Relaxed structures: PuOF

In PuOF, one O atom in 8 was replaced by N, P or Cl. All runs used one cell of 24 atoms, in which the atoms and the lattice relaxed.

PuOF (P4/nmm), spin-polarized, relaxed in r2SCAN:
{"group": "P4/nmm", "origin": 2, "cell": {"a": 3.974, "c": 5.693}, "sites": [["F", "2b", 0.25, 0.75, 0.5], ["O", "2a", 0.25, 0.75, 0], ["Pu", "2c", 0.25, 0.25, 0.2168]]}

N substituting for O in PuOF (P4/nmm), 1 in 8, spin-polarized, relaxed in PBEsol:
{"group": "I-4m2", "cell": {"a": 7.797, "c": 11.267}, "sites": [["F", "2c", 0, 0.5, 0.25], ["F", "2d", 0, 0.5, 0.75], ["F", "4e", 0, 0, 0.2532], ["F", "8h", 0.2481, 0.2519, 0.25], ["N", "2a", 0, 0, 0], ["O", "2b", 0, 0, 0.5], ["O", "4f", 0, 0.5, 0.0006], ["O", "8g", 0.2488, 0.2488, 0.5], ["Pu", "8i", 0, 0.2454, 0.896], ["Pu", "8i", 0, 0.2502, 0.393]]}

P substituting for O in PuOF (P4/nmm), 1 in 8, spin-polarized, relaxed in PBEsol:
{"group": "I-4m2", "cell": {"a": 7.963, "c": 11.381}, "sites": [["F", "2c", 0, 0.5, 0.25], ["F", "2d", 0, 0.5, 0.75], ["F", "4e", 0, 0, 0.2642], ["F", "8h", 0.2442, 0.2558, 0.75], ["O", "2b", 0, 0, 0.5], ["O", "4f", 0, 0.5, 0.0069], ["O", "8g", 0.242, 0.242, 0.5], ["P", "2a", 0, 0, 0], ["Pu", "8i", 0, 0.2435, 0.3914], ["Pu", "8i", 0, 0.2727, 0.8938]]}

Cl substituting for O in PuOF (P4/nmm), 1 in 8, spin-polarized, relaxed in PBEsol:
{"group": "I-4m2", "cell": {"a": 7.991, "c": 11.395}, "sites": [["Cl", "2a", 0, 0, 0], ["F", "2c", 0, 0.5, 0.25], ["F", "2d", 0, 0.5, 0.75], ["F", "4e", 0, 0, 0.2539], ["F", "8h", 0.2431, 0.2569, 0.75], ["O", "2b", 0, 0, 0.5], ["O", "4f", 0, 0.5, 0.0035], ["O", "8g", 0.2472, 0.2472, 0.5], ["Pu", "8i", 0, 0.2448, 0.3938], ["Pu", "8i", 0, 0.2752, 0.8886]]}

Cl substituting for O in PuOF (P4/nmm), 1 in 8, spin-polarized, relaxed in r2SCAN:
{"group": "I-4m2", "cell": {"a": 8.115, "c": 11.564}, "sites": [["Cl", "2a", 0, 0, 0], ["F", "2c", 0, 0.5, 0.25], ["F", "2d", 0, 0.5, 0.75], ["F", "4e", 0, 0, 0.254], ["F", "8h", 0.2433, 0.2567, 0.75], ["O", "2b", 0, 0, 0.5], ["O", "4f", 0, 0.5, 0.0008], ["O", "8g", 0.2473, 0.2473, 0.5], ["Pu", "8i", 0, 0.2452, 0.3921], ["Pu", "8i", 0, 0.2745, 0.8866]]}
